Relaxed structures: SiC

Biaxial strain was applied to SiC in the (111) plane. Positive strain is tensile. The atoms and the rest of the lattice relaxed, so that the only stress is the imposed one.

SiC (F-43m), -1% biaxial strain in the (111) plane, relaxed in PBEsol (Quantum ESPRESSO):
{"group": "R3m", "cell": {"a": 3.049, "c": 7.562}, "sites": [["C", "3a", 0, 0, 0.2496], ["Si", "3a", 0, 0, 0.0004]]}

SiC (F-43m), -1% biaxial strain in the (111) plane, relaxed in AM05 (VASP):
{"group": "R3m", "cell": {"a": 3.049, "c": 7.56}, "sites": [["C", "3a", 0, 0, 0.7504], ["Si", "3a", 0, 0, 0.9996]]}

SiC (F-43m), +1% biaxial strain in the (111) plane, relaxed in PBEsol (Quantum ESPRESSO):
{"group": "R3m", "cell": {"a": 3.111, "c": 7.529}, "sites": [["C", "3a", 0, 0, 0.7496], ["Si", "3a", 0, 0, 0.0004]]}

SiC (F-43m), +1% biaxial strain in the (111) plane, relaxed in AM05 (VASP):
{"group": "R3m", "cell": {"a": 3.11, "c": 7.527}, "sites": [["C", "3a", 0, 0, 0.7496], ["Si", "3a", 0, 0, 0.0004]]}

SiC (F-43m), +2% biaxial strain in the (111) plane, relaxed in PBEsol (Quantum ESPRESSO):
{"group": "R3m", "cell": {"a": 3.142, "c": 7.514}, "sites": [["C", "3a", 0, 0, 0.7492], ["Si", "3a", 0, 0, 0.0008]]}

SiC (F-43m), +2% biaxial strain in the (111) plane, relaxed in AM05 (VASP):
{"group": "R3m", "cell": {"a": 3.141, "c": 7.512}, "sites": [["C", "3a", 0, 0, 0.7492], ["Si", "3a", 0, 0, 0.0008]]}

SiC (F-43m), +2% biaxial strain in the (111) plane, other dimensions held, relaxed in PBEsol (Quantum ESPRESSO):
{"group": "R3m", "cell": {"a": 3.142, "c": 7.545}, "sites": [["C", "3a", 0, 0, 0.7494], ["Si", "3a", 0, 0, 0.0006]]}

SiC (F-43m), +2% biaxial strain in the (111) plane, other dimensions held, relaxed in AM05 (VASP):
{"group": "R3m", "cell": {"a": 3.141, "c": 7.543}, "sites": [["C", "3a", 0, 0, 0.7494], ["Si", "3a", 0, 0, 0.0006]]}
